Relaxed structures: Hf4ZrN5

Films of Hf4ZrN5 with (010) faces were cut to different thicknesses. Each has the bulk's composition, and bare surfaces. The in-plane lattice was held at the bulk's, and all atoms relaxed.

The (010) surface of Hf4ZrN5 (Immm), 4.5 Å film, relaxed in PBE (Quantum ESPRESSO):
20
Lattice="16.1267 0 0 0 3.2171 0 0 0 15.2747" pbc="T T F"
N 0 0 6.403
N 6.39 0 6.424
N 9.737 0 6.424
N 3.209 0 6.52
N 12.918 0 6.52
Zr 8.063 1.609 6.544
Hf 1.576 1.609 6.612
Hf 4.836 1.609 6.554
Hf 11.29 1.609 6.554
Hf 14.55 1.609 6.612
Zr 0 0 8.731
Hf 3.227 0 8.721
Hf 6.487 0 8.663
Hf 9.64 0 8.663
Hf 12.9 0 8.721
N 4.855 1.609 8.754
N 11.272 1.609 8.754
N 1.673 1.609 8.851
N 8.063 1.609 8.871
N 14.453 1.609 8.851

The (010) surface of Hf4ZrN5 (Immm), 6.8 Å film, relaxed in PBE (Quantum ESPRESSO):
30
Lattice="16.1267 0 0 0 3.2171 0 0 0 17.5493" pbc="T T F"
N 0 0 6.367
N 3.216 0 6.414
N 6.396 0 6.412
N 9.731 0 6.412
N 12.911 0 6.414
Hf 1.602 1.609 6.638
Hf 4.828 1.609 6.635
Zr 8.063 1.609 6.614
Hf 11.299 1.609 6.635
Hf 14.525 1.609 6.638
Zr 0 0 8.775
Hf 3.223 0 8.775
Hf 6.468 0 8.775
Hf 9.659 0 8.775
Hf 12.904 0 8.775
N 1.653 1.609 8.775
N 4.846 1.609 8.775
N 8.063 1.609 8.775
N 11.281 1.609 8.775
N 14.473 1.609 8.775
Hf 1.602 1.609 10.911
Hf 4.828 1.609 10.915
Zr 8.063 1.609 10.935
Hf 11.299 1.609 10.915
Hf 14.525 1.609 10.911
N 3.216 0 11.135
N 6.396 0 11.137
N 9.731 0 11.137
N 12.911 0 11.135
N 0 0 11.182

The (010) surface of Hf4ZrN5 (Immm), 9.1 Å film, relaxed in PBE (Quantum ESPRESSO):
40
Lattice="16.1267 0 0 0 3.2171 0 0 0 19.824" pbc="T T F"
N 0 0 6.413
N 6.389 0 6.437
N 9.737 0 6.437
N 3.21 0 6.476
N 12.917 0 6.476
Hf 1.594 1.609 6.634
Hf 4.83 1.609 6.606
Zr 8.063 1.609 6.551
Hf 11.296 1.609 6.606
Hf 14.533 1.609 6.634
N 4.847 1.609 8.729
N 8.063 1.609 8.716
N 11.28 1.609 8.729
Zr 0 0 8.807
Hf 3.228 0 8.818
Hf 6.468 0 8.784
Hf 9.658 0 8.784
Hf 12.899 0 8.818
N 1.661 1.609 8.768
N 14.466 1.609 8.768
Hf 1.595 1.609 11.04
Hf 4.836 1.609 11.006
Zr 8.063 1.609 11.017
Hf 11.291 1.609 11.006
Hf 14.532 1.609 11.04
N 0 0 11.108
N 3.216 0 11.095
N 6.402 0 11.056
N 9.724 0 11.056
N 12.911 0 11.095
Hf 3.233 0 13.218
Hf 6.469 0 13.19
Hf 9.657 0 13.19
Hf 12.894 0 13.218
Zr 0 0 13.273
N 4.854 1.609 13.348
N 11.273 1.609 13.348
N 1.674 1.609 13.387
N 8.063 1.609 13.411
N 14.453 1.609 13.387
